Relaxed structures: Nb2W2CN3

The amount of Bi in Nb2W2CN3 was varied, by putting it in place of one W atom (site 1 of 4) in cells of 48 and 16 atoms. In each cell the atoms and the lattice relaxed.

Nb2W2CN3 (P3m1), relaxed in HSE03:
{"group": "P3m1", "cell": {"a": 2.91, "c": 22.754}, "sites": [["C", "1b", "1/3", "2/3", 0.248], ["C", "1b", "1/3", "2/3", 0.3719], ["N", "1b", "1/3", "2/3", 0.1263], ["N", "1b", "1/3", "2/3", 0.5042], ["N", "1b", "1/3", "2/3", 0.6232], ["N", "1b", "1/3", "2/3", 0.7502], ["N", "1b", "1/3", "2/3", 0.8778], ["N", "1b", "1/3", "2/3", 0.9983], ["Nb", "1c", "2/3", "1/3", 0.0627], ["Nb", "1c", "2/3", "1/3", 0.4363], ["Nb", "1c", "2/3", "1/3", 0.6876], ["Nb", "1c", "2/3", "1/3", 0.8133], ["W", "1c", "2/3", "1/3", 0.188], ["W", "1c", "2/3", "1/3", 0.3115], ["W", "1c", "2/3", "1/3", 0.5626], ["W", "1c", "2/3", "1/3", 0.9381]]}

Bi substituting for W (site 1 of 4) in Nb2W2CN3 (P3m1), 8.33% Bi, relaxed in r2SCAN:
{"group": "P31m", "cell": {"a": 5.097, "c": 23.054}, "sites": [["Bi", "1a", 0, 0, 0.1928], ["C", "3c", 0, 0.6428, 0.2551], ["C", "3c", 0, 0.6643, 0.3752], ["N", "3c", 0, 0.6454, 0.1178], ["N", "3c", 0, 0.665, 0.994], ["N", "3c", 0, 0.6666, 0.7498], ["N", "3c", 0, 0.6667, 0.6237], ["N", "3c", 0, 0.6669, 0.5066], ["N", "3c", 0, 0.6674, 0.876], ["Nb", "1a", 0, 0, 0.0596], ["Nb", "1a", 0, 0, 0.4383], ["Nb", "1a", 0, 0, 0.6875], ["Nb", "1a", 0, 0, 0.812], ["Nb", "2b", "1/3", "2/3", 0.0593], ["Nb", "2b", "1/3", "2/3", 0.4386], ["Nb", "2b", "1/3", "2/3", 0.6875], ["Nb", "2b", "1/3", "2/3", 0.8122], ["W", "1a", 0, 0, 0.3158], ["W", "1a", 0, 0, 0.5639], ["W", "1a", 0, 0, 0.9359], ["W", "2b", "1/3", "2/3", 0.1884], ["W", "2b", "1/3", "2/3", 0.3146], ["W", "2b", "1/3", "2/3", 0.564], ["W", "2b", "1/3", "2/3", 0.9355]]}

Bi substituting for W (site 1 of 4) in Nb2W2CN3 (P3m1), 8.33% Bi, relaxed in PBEsol:
{"group": "P31m", "cell": {"a": 5.069, "c": 22.919}, "sites": [["Bi", "1a", 0, 0, 0.1926], ["C", "3c", 0, 0.6421, 0.2549], ["C", "3c", 0, 0.6644, 0.3754], ["N", "3c", 0, 0.6451, 0.1179], ["N", "3c", 0, 0.6653, 0.9944], ["N", "3c", 0, 0.6666, 0.7497], ["N", "3c", 0, 0.6667, 0.624], ["N", "3c", 0, 0.667, 0.506], ["N", "3c", 0, 0.6674, 0.8757], ["Nb", "1a", 0, 0, 0.0596], ["Nb", "1a", 0, 0, 0.4388], ["Nb", "1a", 0, 0, 0.6876], ["Nb", "1a", 0, 0, 0.8119], ["Nb", "2b", "1/3", "2/3", 0.059], ["Nb", "2b", "1/3", "2/3", 0.439], ["Nb", "2b", "1/3", "2/3", 0.6876], ["Nb", "2b", "1/3", "2/3", 0.8121], ["W", "1a", 0, 0, 0.3157], ["W", "1a", 0, 0, 0.5639], ["W", "1a", 0, 0, 0.9359], ["W", "2b", "1/3", "2/3", 0.1878], ["W", "2b", "1/3", "2/3", 0.3146], ["W", "2b", "1/3", "2/3", 0.564], ["W", "2b", "1/3", "2/3", 0.9355]]}

Bi substituting for W (site 1 of 4) in Nb2W2CN3 (P3m1), 8.33% Bi, relaxed in HSE06:
{"group": "P31m", "cell": {"a": 5.07, "c": 22.908}, "sites": [["Bi", "1a", 0, 0, 0.193], ["C", "3c", 0, 0.643, 0.2548], ["C", "3c", 0, 0.6641, 0.3754], ["N", "3c", 0, 0.6455, 0.1177], ["N", "3c", 0, 0.6648, 0.9943], ["N", "3c", 0, 0.6667, 0.7498], ["N", "3c", 0, 0.6667, 0.624], ["N", "3c", 0, 0.6669, 0.5065], ["N", "3c", 0, 0.6674, 0.8757], ["Nb", "1a", 0, 0, 0.0595], ["Nb", "1a", 0, 0, 0.4384], ["Nb", "1a", 0, 0, 0.6877], ["Nb", "1a", 0, 0, 0.812], ["Nb", "2b", "1/3", "2/3", 0.0592], ["Nb", "2b", "1/3", "2/3", 0.4387], ["Nb", "2b", "1/3", "2/3", 0.6877], ["Nb", "2b", "1/3", "2/3", 0.8121], ["W", "1a", 0, 0, 0.3157], ["W", "1a", 0, 0, 0.5639], ["W", "1a", 0, 0, 0.9359], ["W", "2b", "1/3", "2/3", 0.1879], ["W", "2b", "1/3", "2/3", 0.3146], ["W", "2b", "1/3", "2/3", 0.5641], ["W", "2b", "1/3", "2/3", 0.9354]]}

Bi substituting for W (site 1 of 4) in Nb2W2CN3 (P3m1), 25% Bi, relaxed in r2SCAN:
16
Lattice="2.9776 0 0 -1.4888 2.5787 0 0 0 23.7736" pbc="T T T"
Nb 1.489 0.86 1.155
N 0 1.719 2.324
Bi 1.489 0.86 4.61
C 0 1.719 6.553
W 1.489 0.86 7.752
C 0 1.719 9.2
Nb 1.489 0.86 10.606
N 0 1.719 12.197
W 1.489 0.86 13.498
N 0 1.719 14.876
Nb 1.489 0.86 16.336
N 0 1.719 17.766
Nb 1.489 0.86 19.193
N 0 1.719 20.652
W 1.489 0.86 22.036
N 0 1.719 23.321

Bi substituting for W (site 1 of 4) in Nb2W2CN3 (P3m1), 25% Bi, relaxed in PBEsol:
16
Lattice="2.9601 0 0 -1.4801 2.5635 0 0 0 23.5783" pbc="T T T"
Nb 1.48 0.855 1.15
N 0 1.709 2.338
Bi 1.48 0.855 4.536
C 0 1.709 6.471
W 1.48 0.855 7.678
C 0 1.709 9.113
Nb 1.48 0.855 10.522
N 0 1.709 12.072
W 1.48 0.855 13.384
N 0 1.709 14.759
Nb 1.48 0.855 16.205
N 0 1.709 17.626
Nb 1.48 0.855 19.043
N 0 1.709 20.484
W 1.48 0.855 21.87
N 0 1.709 23.165

Bi substituting for W (site 1 of 4) in Nb2W2CN3 (P3m1), 25% Bi, relaxed in HSE03:
16
Lattice="2.9615 0 0 -1.4807 2.5647 0 0 0 23.6167" pbc="T T T"
Nb 1.481 0.855 1.16
N 0 1.71 2.333
Bi 1.481 0.855 4.582
C 0 1.71 6.473
W 1.481 0.855 7.691
C 0 1.71 9.125
Nb 1.481 0.855 10.529
N 0 1.71 12.106
W 1.481 0.855 13.404
N 0 1.71 14.78
Nb 1.481 0.855 16.23
N 0 1.71 17.652
Nb 1.481 0.855 19.069
N 0 1.71 20.519
W 1.481 0.855 21.902
N 0 1.71 23.187

Bi substituting for W (site 1 of 4) in Nb2W2CN3 (P3m1), 25% Bi, relaxed in HSE06:
16
Lattice="2.9588 0 0 -1.4794 2.5624 0 0 0 23.601" pbc="T T T"
Nb 1.479 0.854 1.163
N 0 1.708 2.34
Bi 1.479 0.854 4.577
C 0 1.708 6.46
W 1.479 0.854 7.681
C 0 1.708 9.116
Nb 1.479 0.854 10.517
N 0 1.708 12.099
W 1.479 0.854 13.394
N 0 1.708 14.771
Nb 1.479 0.854 16.22
N 0 1.708 17.641
Nb 1.479 0.854 19.058
N 0 1.708 20.507
W 1.479 0.854 21.89
N 0 1.708 23.174
